Computed properties of FeNi8 (I4/mmm)

This crystal was modelled from PdNi8 (I4/mmm) by replacing Pd by Fe.

How was it computed?
VASP relaxed the cell in PBEsol, with PBE PAW potentials (Fe, Ni), a 450 eV cutoff, Gaussian smearing of 0.1 eV. A copy was also relaxed with the machine-learned potential MACE-MPA-0 and r2SCAN (our DFT code).

Computing times, on virtual CPUs of a shared AMD EPYC server
Method | k-points | One run
PBEsol (VASP) | 10×10×10 | not given
r2SCAN (our DFT code) | 10×10×10 | 88 s on 1 CPU
MACE-MPA-0 | n/a | under 1 s on 1 CPU
PBEsol+DMFT (w2dynamics) | 10×10×10 | not given
One run is the wall time to compute the 9-atom cell from scratch, at fixed geometry with those k-points, plus any analysis of its bands, orbitals and charges, which differs between methods. DMFT's k-points and times are for primitive cells, which can have fewer atoms, and one run covers its bands and all the iterations of its loop.

The anisotropy is the energy with the spins across an axis, as a mean over such directions, less that with them along it. Here that axis is the crystal's main axis of symmetry. It is the spin-orbit part alone, with no dipolar or shape energy, for a perfectly ordered crystal at 0 K, from the magnetic force theorem on a finer k-mesh than the one listed (in the first method, 20×20×20). In tests on 17 metals, PBEsol gave the measured sign for 16, but came within a factor of two for only 10. Bulk FeNi8 was computed with parallel spins. At its relaxed geometry under PBEsol, one antiparallel start ends about 40 meV per magnetic atom higher, and no other order was tried.

Where are the atoms?
The crystal is tetragonal, I4/mmm (No. 139), with a = 7.360 Å, c = 3.470 Å. Its sites are Ni 8h (0.334, 0.334, 0), 8i (0, 0.333, 0); Fe 2a (0, 0, 0).

What is known of its stability?
At 0 K, PBEsol in our DFT code finds no imaginary vibration at the zone centre.

What does the calculation predict?
Property | PBEsol | MACE-MPA-0 | r2SCAN
Formation energy (eV/atom) | −0.046 | −0.037 | −0.060
Spin moment per atom (μB) | 0.83 | n/a | 0.96
Volume per atom (Å³) | 10.44 | 11.02 | 10.64
Magnetocrystalline anisotropy (positive for an easy axis), in meV/atom | 0.007 | n/a | 0.012
Magnetocrystalline anisotropy per volume (positive for an easy axis), in MJ/m³ | 0.10 | n/a | 0.17

It has no band gap in PBEsol, and the states at the Fermi level are mainly Ni d. Dynamical mean-field theory (PBEsol+DMFT in w2dynamics; U = 6.6 eV and J = 0.82 eV on Fe d; U = 8.5 eV and J = 0.93 eV on Ni d) describes the paramagnet at 600 K. Such results depend on U and J. The paramagnet is a metal whose carriers scatter off the localised d electrons of Fe, so no mass enhancement is given. It has unscreened d moments of up to 2.5 μB.